Relaxed structures: NbMo2Si3C6

In NbMo2Si3C6, every Nb atom was replaced by Ti, V, Hf or Ta. Each began in the structure of NbMo2Si3C6, and the atoms and the lattice relaxed within its symmetry.

NbMo2Si3C6 (P3m1), unstable to distortion according to a learned potential, relaxed in PBEsol (VASP):
{"group": "P3m1", "cell": {"a": 3.121, "c": 16.548}, "sites": [["C", "1a", 0, 0, 0.3731], ["C", "1a", 0, 0, 0.8898], ["C", "1b", "1/3", "2/3", 0.0407], ["C", "1b", "1/3", "2/3", 0.7077], ["C", "1c", "2/3", "1/3", 0.1921], ["C", "1c", "2/3", "1/3", 0.5575], ["Mo", "1b", "1/3", "2/3", 0.8345], ["Mo", "1c", "2/3", "1/3", 0.3189], ["Nb", "1a", 0, 0, 0.4965], ["Si", "1a", 0, 0, 0.0051], ["Si", "1b", "1/3", "2/3", 0.1576], ["Si", "1c", "2/3", "1/3", 0.6727]]}

TiMo2Si3C6 (P3m1), relaxed in PBEsol (VASP):
{"group": "P3m1", "cell": {"a": 3.128, "c": 16.322}, "sites": [["C", "1a", 0, 0, 0.3746], ["C", "1a", 0, 0, 0.8884], ["C", "1b", "1/3", "2/3", 0.0415], ["C", "1b", "1/3", "2/3", 0.705], ["C", "1c", "2/3", "1/3", 0.1948], ["C", "1c", "2/3", "1/3", 0.5515], ["Mo", "1b", "1/3", "2/3", 0.8327], ["Mo", "1c", "2/3", "1/3", 0.3235], ["Si", "1a", 0, 0, 0.005], ["Si", "1b", "1/3", "2/3", 0.1597], ["Si", "1c", "2/3", "1/3", 0.6679], ["Ti", "1a", 0, 0, 0.5017]]}

VMo2Si3C6 (P3m1), relaxed in PBEsol (VASP):
{"group": "P3m1", "cell": {"a": 3.09, "c": 16.302}, "sites": [["C", "1a", 0, 0, 0.3819], ["C", "1a", 0, 0, 0.8888], ["C", "1b", "1/3", "2/3", 0.0424], ["C", "1b", "1/3", "2/3", 0.702], ["C", "1c", "2/3", "1/3", 0.1969], ["C", "1c", "2/3", "1/3", 0.5478], ["Mo", "1b", "1/3", "2/3", 0.8306], ["Mo", "1c", "2/3", "1/3", 0.3251], ["Si", "1a", 0, 0, 0.0057], ["Si", "1b", "1/3", "2/3", 0.1609], ["Si", "1c", "2/3", "1/3", 0.6657], ["V", "1a", 0, 0, 0.4983]]}

HfMo2Si3C6 (P3m1), relaxed in PBEsol (VASP):
{"group": "P3m1", "cell": {"a": 3.165, "c": 16.522}, "sites": [["C", "1a", 0, 0, 0.3666], ["C", "1a", 0, 0, 0.8894], ["C", "1b", "1/3", "2/3", 0.0401], ["C", "1b", "1/3", "2/3", 0.7099], ["C", "1c", "2/3", "1/3", 0.1906], ["C", "1c", "2/3", "1/3", 0.5596], ["Hf", "1a", 0, 0, 0.5005], ["Mo", "1b", "1/3", "2/3", 0.8361], ["Mo", "1c", "2/3", "1/3", 0.318], ["Si", "1a", 0, 0, 0.0044], ["Si", "1b", "1/3", "2/3", 0.1569], ["Si", "1c", "2/3", "1/3", 0.6739]]}

TaMo2Si3C6 (P3m1), relaxed in PBEsol (VASP):
{"group": "P3m1", "cell": {"a": 3.124, "c": 16.548}, "sites": [["C", "1a", 0, 0, 0.3731], ["C", "1a", 0, 0, 0.8899], ["C", "1b", "1/3", "2/3", 0.0408], ["C", "1b", "1/3", "2/3", 0.7073], ["C", "1c", "2/3", "1/3", 0.1922], ["C", "1c", "2/3", "1/3", 0.5572], ["Mo", "1b", "1/3", "2/3", 0.8345], ["Mo", "1c", "2/3", "1/3", 0.3187], ["Si", "1a", 0, 0, 0.0052], ["Si", "1b", "1/3", "2/3", 0.1576], ["Si", "1c", "2/3", "1/3", 0.6729], ["Ta", "1a", 0, 0, 0.497]]}
